Relaxed structures: Hg3Zn5SSe7

In Hg3Zn5SSe7, one Hg atom in 6 (next to 4 Se) was replaced by Ga or In. All runs used one cell of 32 atoms, in which the atoms and the lattice relaxed.

Hg3Zn5SSe7 (Pm), relaxed in r2SCAN:
{"group": "Pm", "cell": {"a": 8.249, "b": 4.101, "c": 12.36, "beta": 109.44}, "sites": [["Hg", "1a", 0.2605, 0, 0.4943], ["Hg", "1a", 0.9943, 0, 0.006], ["Hg", "1b", 0.1255, 0.5, 0.7564], ["S", "1b", 0.9221, 0.5, 0.8736], ["Se", "1a", 0.0455, 0, 0.6129], ["Se", "1a", 0.3281, 0, 0.1245], ["Se", "1a", 0.5817, 0, 0.6353], ["Se", "1a", 0.7988, 0, 0.1374], ["Se", "1b", 0.1777, 0.5, 0.35], ["Se", "1b", 0.4574, 0.5, 0.8815], ["Se", "1b", 0.6801, 0.5, 0.3777], ["Zn", "1a", 0.5057, 0, 0], ["Zn", "1a", 0.7413, 0, 0.498], ["Zn", "1b", 0.3806, 0.5, 0.2428], ["Zn", "1b", 0.637, 0.5, 0.755], ["Zn", "1b", 0.8638, 0.5, 0.2547]]}

Hg3Zn5SSe7 (Pm), relaxed in PBEsol:
{"group": "Pm", "cell": {"a": 8.189, "b": 4.079, "c": 12.275, "beta": 109.47}, "sites": [["Hg", "1a", 0.0114, 0, 0.0052], ["Hg", "1a", 0.2343, 0, 0.4943], ["Hg", "1b", 0.6321, 0.5, 0.7563], ["S", "1b", 0.9513, 0.5, 0.8741], ["Se", "1a", 0.0538, 0, 0.6353], ["Se", "1a", 0.3379, 0, 0.1373], ["Se", "1a", 0.567, 0, 0.6134], ["Se", "1a", 0.7969, 0, 0.1245], ["Se", "1b", 0.1721, 0.5, 0.3507], ["Se", "1b", 0.4246, 0.5, 0.8811], ["Se", "1b", 0.6972, 0.5, 0.3779], ["Zn", "1a", 0.4944, 0, 0.9997], ["Zn", "1a", 0.7567, 0, 0.498], ["Zn", "1b", 0.1183, 0.5, 0.755], ["Zn", "1b", 0.3904, 0.5, 0.2546], ["Zn", "1b", 0.8617, 0.5, 0.2427]]}

Ga substituting for Hg (next to 4 Se) in Hg3Zn5SSe7 (Pm), 1 in 6, relaxed in r2SCAN:
32
Lattice="0 -8.1936 0 8.2412 0 0.0165 -4.0973 4.0968 11.6407" pbc="T T T"
Zn 4.063 0 0.036
Hg 0.086 -4.097 0.07
Zn 4.054 -4.097 0.1
Se 6.085 0 1.423
Se 6.073 -4.097 1.521
Se 2.19 0 1.611
Se 2.18 -4.097 1.701
Zn 6.09 -6.186 2.838
Zn 6.09 -2.008 2.838
Zn 2.164 -6.181 3.003
Zn 2.164 -2.012 3.003
Se -0.049 -6.244 4.187
Se -0.049 -1.949 4.187
Se 4.193 -6.143 4.418
Se 4.193 -2.051 4.418
Ga -0.037 0 5.682
Hg -0.033 -4.097 5.824
Zn 4.21 -4.097 5.818
Zn 4.171 0 5.779
Se 2.012 0 7.017
Se 2.198 -4.097 7.177
Se -2.015 0 7.23
Se -2.15 -4.097 7.395
Zn -2.071 -2.029 8.757
Hg 2.066 -2.021 8.839
Zn -2.071 2.029 8.757
Hg 2.066 2.021 8.839
S 4.28 -1.986 10.109
S 4.28 1.986 10.109
Se -0.143 -2.026 10.311
Se -0.143 2.026 10.311
Hg -3.989 -4.097 11.552

Ga substituting for Hg (next to 4 Se) in Hg3Zn5SSe7 (Pm), 1 in 6, relaxed in PBEsol:
32
Lattice="0 -8.1442 0 8.1867 0 0.0134 -4.0744 4.0721 11.5591" pbc="T T T"
Zn 4.04 0 0.025
Hg 0.079 -4.072 0.056
Zn 4.034 -4.072 0.088
Se 6.047 0 1.413
Se 6.039 -4.072 1.5
Se 2.172 0 1.588
Se 2.162 -4.072 1.668
Zn 6.054 -6.144 2.818
Zn 6.054 -2 2.818
Zn 2.147 -6.14 2.974
Zn 2.147 -2.005 2.974
Se -0.044 -6.197 4.154
Se -0.044 -1.947 4.154
Se 4.162 -6.107 4.382
Se 4.162 -2.038 4.382
Ga -0.036 0 5.667
Zn 4.152 0 5.744
Hg -0.051 -4.072 5.769
Zn 4.18 -4.072 5.771
Se 2.029 0 6.997
Se 2.171 -4.072 7.12
Se -2.025 0 7.204
Se -2.141 -4.072 7.345
Zn -2.069 -2.017 8.702
Zn -2.069 2.017 8.702
Hg 2.054 -2.016 8.764
Hg 2.054 2.016 8.764
S 4.236 -1.986 10.049
S 4.236 1.986 10.049
Se -0.135 -2.015 10.227
Se -0.135 2.015 10.227
Hg -3.978 -4.072 11.49

In substituting for Hg (next to 4 Se) in Hg3Zn5SSe7 (Pm), 1 in 6, relaxed in r2SCAN:
32
Lattice="0 -8.2195 0 8.2873 0 0.006 -4.1351 4.1097 11.7067" pbc="T T T"
Zn 4.082 -4.11 0.036
Hg 0.096 0 0.001
Zn 4.081 0 0.022
Hg 0.08 -4.11 0.071
Se 6.094 0 1.436
Se 6.084 -4.11 1.473
Se 2.225 -4.11 1.65
Se 2.224 0 1.624
Zn 6.105 -6.181 2.818
Zn 6.105 -2.039 2.818
Zn 2.203 -6.174 2.981
Zn 2.203 -2.045 2.981
Se -0.04 -6.163 4.105
Se -0.04 -2.056 4.105
Se 4.22 -6.162 4.427
Se 4.22 -2.058 4.427
In -0.039 0 5.736
Zn 4.216 -4.11 5.833
Zn 4.198 0 5.801
Hg -0.074 -4.11 5.865
Se 2.19 -4.11 7.186
Se 2.147 0 7.16
Se -2.193 -4.11 7.438
Se -2.14 0 7.375
Zn -2.131 -2.064 8.845
Zn -2.131 2.064 8.845
Hg 2.088 -2.082 8.908
Hg 2.088 2.082 8.908
S 4.284 -2.027 10.211
S 4.284 2.027 10.211
Se -0.155 -2.048 10.343
Se -0.155 2.048 10.343

In substituting for Hg (next to 4 Se) in Hg3Zn5SSe7 (Pm), 1 in 6, relaxed in PBEsol:
32
Lattice="0 -8.172 0 8.2269 0 0.0063 -4.1046 4.086 11.6222" pbc="T T T"
Zn 4.058 -4.086 0.029
Hg 0.088 0 0.009
Zn 4.056 0 0.016
Hg 0.075 -4.086 0.056
Se 6.053 0 1.429
Se 6.047 -4.086 1.458
Se 2.202 -4.086 1.622
Se 2.203 0 1.605
Zn 6.063 -6.142 2.801
Zn 6.063 -2.03 2.801
Zn 2.184 -6.136 2.955
Zn 2.184 -2.036 2.955
Se -0.037 -6.12 4.076
Se -0.037 -2.052 4.076
Se 4.186 -6.125 4.395
Se 4.186 -2.047 4.395
In -0.039 0 5.714
Hg -0.08 -4.086 5.809
Zn 4.186 -4.086 5.792
Zn 4.177 0 5.759
Se 2.165 -4.086 7.137
Se 2.154 0 7.133
Se -2.142 0 7.343
Se -2.175 -4.086 7.386
Zn -2.119 -2.052 8.785
Hg 2.078 -2.07 8.834
Zn -2.119 2.052 8.785
Hg 2.078 2.07 8.834
S 4.243 -2.024 10.148
S 4.243 2.024 10.148
Se -0.143 -2.038 10.261
Se -0.143 2.038 10.261
